Triclinic Bi2In2S3O3 from first principles

This crystal was modelled from BiInO3 (R-3) by replacing 50% of the O by S in an ordered pattern.

How was it computed?
r2SCAN: meta-GGA DFT (our DFT code), gave the structure
G0W0@r2SCAN: many-body GW (VASP), at the r2SCAN geometry
PBEsol: plane-wave DFT (our DFT code), relaxed for itself

Computing times, on virtual CPUs of a shared AMD EPYC server
Method | k-points | One run
r2SCAN (our DFT code) | 6×6×6 | 4 min on 1 CPU
PBEsol (our DFT code) | 6×6×6 | 2.3 min on 1 CPU
r2SCAN+D3(BJ) (our DFT code) | 6×6×6 | 2 min on 1 CPU
MN15-L (VASP) | 6×6×6 | not given
DD-r2SCANH (our DFT code) | 3×3×3 | 1.7 min on 1 CPU
HSE06 (VASP) | 3×3×3 | not given
G0W0@r2SCAN (VASP) | 2×2×2 | not given
evGW0@r2SCAN (VASP) | 2×2×2 | not given
One run is the wall time to compute the 10-atom cell from scratch, at fixed geometry with those k-points, plus any analysis of its bands, orbitals and charges, which differs between methods. One run of DD-r2SCANH (our DFT code) leaves out the run for its permittivity.

The G0W0@r2SCAN k-mesh misses a band edge, which was reached by a step of 0.10 eV along the r2SCAN bands. Spin-orbit coupling is left out of the properties listed below, though the crystal holds Bi. The formation energy's elemental references include the S8 molecule.

Where are the atoms?
The crystal is triclinic (P1). Its primitive cell in extended XYZ format, in Å:
10
Lattice="2.8766 1.8744 5.7038 -3.3932 2.023 5.9614 -0.1297 -3.7316 5.7795" pbc="T T T"
S -1.48 -1.785 7.115
S 0.347 -1.825 10.234
S 1.718 -0.387 6.978
O 0.781 2.029 10.404
O -1.279 1.928 7.654
O -2.309 0.192 9.948
In -0.48 0.443 11.026
In -0.594 0.499 6.28
Bi -0.172 0.024 14.952
Bi 0.236 -0.29 2.634

What does the calculation predict?
Property | Method and value
Band gap (eV) | r2SCAN gives 1.62, G0W0@r2SCAN gives 2.13, PBEsol gives 1.19
Formation energy (eV/atom) | r2SCAN gives −0.936, PBEsol gives −0.836
Volume per atom (Å³) | r2SCAN gives 20.67, PBEsol gives 20.22
Mean static permittivity | r2SCAN gives 23.0, PBEsol gives 25.0

In r2SCAN the gap is indirect; the valence edge is mainly S p. The self-consistent evGW0@r2SCAN in the program VASP gives a band gap of 2.22 eV.

What is known of its stability?
At 0 K, r2SCAN finds no imaginary vibration at the zone centre. Its r2SCAN energy of mixing from BiInO3 and BiInS3 in the R-3 structure is +91 meV/atom.